Computed properties of CoAu2CuSn4 (P3m1)

The starting structure is that of SnCu (P6_3/mmc), with 1/2 of the Cu replaced by Au and 1/4 of the Cu replaced by Co in one ordered arrangement.

The geometry is from r2SCAN (our DFT code, 500 eV cutoff) under symmetry constraints. Single-point runs followed with the hybrid HSE06 (our DFT code). Values from PBEsol (our DFT code) and the machine-learned potential PET-OMat-S follow a separate relaxation.

Computing times, on virtual CPUs of a shared AMD EPYC server
Method | k-points | One run
r2SCAN (our DFT code) | 11×11×4 | 2.5 min on 1 CPU
r2SCAN (GPAW) | 11×11×4 | not given
PBEsol (our DFT code) | 11×11×4 | 1.7 min on 1 CPU
MVS (VASP) | 11×11×4 | not given
r2SCAN+rVV10 (our DFT code) | 11×11×4 | 1.7 min on 1 CPU
HSE06 (our DFT code) | 9×9×3 | 72 s on 8 CPUs
HISS (our DFT code) | 9×9×3 | 1.8 min on 8 CPUs
PET-OMat-S | n/a | under 1 s on 1 CPU
PBEsol+DMFT (w2dynamics) | 10×10×4 | not given
One run is the wall time to compute the 8-atom cell from scratch, at fixed geometry with those k-points, plus any analysis of its bands, orbitals and charges, which differs between methods. DMFT's k-points and times are for primitive cells, which can have fewer atoms, and one run covers its bands and all the iterations of its loop.

The properties listed below are for a state with no moment on Co. HSE06 tends to make a metal's bands too wide and its moments too large, so a GGA is often nearer to measurement. The density of states is a broadened average over interpolated bands, and can be 20% or more from the value at the Fermi level itself.

Formation energy (eV/atom): r2SCAN gives −0.038, PBEsol gives −0.147, PET-OMat-S gives −0.112
Volume per atom (Å³): r2SCAN gives 20.02, PBEsol gives 19.67, PET-OMat-S gives 20.73
Bulk modulus (GPa): PET-OMat-S gives 83
Density of states at E_F (states/eV per atom): r2SCAN gives 0.41, HSE06 gives 0.34, PBEsol gives 0.44

It has no band gap in r2SCAN, and the states at the Fermi level are mainly Sn p and Co d. It has none in HSE06 or HISS either. Dynamical mean-field theory (PBEsol+DMFT in w2dynamics; U = 7.3 eV and J = 0.88 eV on Co d) describes the paramagnet at 600 K. Such results depend on U and J. The paramagnet is a Fermi liquid. It has a mass enhancement of 1.2 and no large unscreened d moment.

At 0 K, PET-OMat-S finds no imaginary vibration in a supercell of 32 atoms.

Trigonal, P3m1 (No. 156), with a = 4.140 Å, c = 10.793 Å
Co 1a (0, 0, 0.7415)
Cu 1a (0, 0, 0.5139)
Sn 1b (1/3, 2/3, 0.1239), 1c (2/3, 1/3, 0.3974), 1b (1/3, 2/3, 0.6375), 1c (2/3, 1/3, 0.8389)
Au 1a (0, 0, 0.9851), 1a (0, 0, 0.2618)